Relaxed structures: ZrTiInN

One point defect at a time was put into ZrTiInN: In-on-Ti antisite; In vacancy (next to 6 In and 6 Ti). The perfect cell has 32 atoms. Its lattice was held, and the atoms relaxed.

A neutral In-on-Ti antisite in ZrTiInN (P-6m2), 32-atom cell, relaxed in PBE:
{"group": "P3m1", "cell": {"a": 6.387, "c": 14.586}, "sites": [["In", "1b", "1/3", "2/3", 0.0002], ["In", "1b", "1/3", "2/3", 0.6389], ["In", "1c", "2/3", "1/3", 0.5019], ["In", "3d", 0.1591, 0.3181, 0.4933], ["In", "3d", 0.3313, 0.1657, 0.0015], ["N", "1a", 0, 0, 0.2639], ["N", "1a", 0, 0, 0.7353], ["N", "3d", 0.5002, 0.0004, 0.2644], ["N", "3d", 0.5061, 0.0122, 0.7419], ["Ti", "1b", "1/3", "2/3", 0.3356], ["Ti", "3d", 0.3358, 0.1679, 0.3351], ["Ti", "3d", 0.3376, 0.1688, 0.6688], ["Zr", "1c", "2/3", "1/3", 0.1725], ["Zr", "1c", "2/3", "1/3", 0.833], ["Zr", "3d", 0.166, 0.3319, 0.8272], ["Zr", "3d", 0.1667, 0.3334, 0.174]]}

A neutral In vacancy (next to 6 In and 6 Ti) in ZrTiInN (P-6m2), 32-atom cell, relaxed in PBE:
{"group": "P-6m2", "cell": {"a": 6.387, "c": 14.586}, "sites": [["In", "1e", "2/3", "1/3", 0], ["In", "3j", 0.1663, 0.3325, 0], ["In", "3k", 0.5008, 0.0015, 0.5], ["N", "2h", "1/3", "2/3", 0.2688], ["N", "6n", 0.3334, 0.1667, 0.2671], ["Ti", "2i", "2/3", "1/3", 0.3372], ["Ti", "6n", 0.1664, 0.3328, 0.3372], ["Zr", "2g", 0, 0, 0.1758], ["Zr", "6n", 0.5001, 0.0002, 0.1753]]}
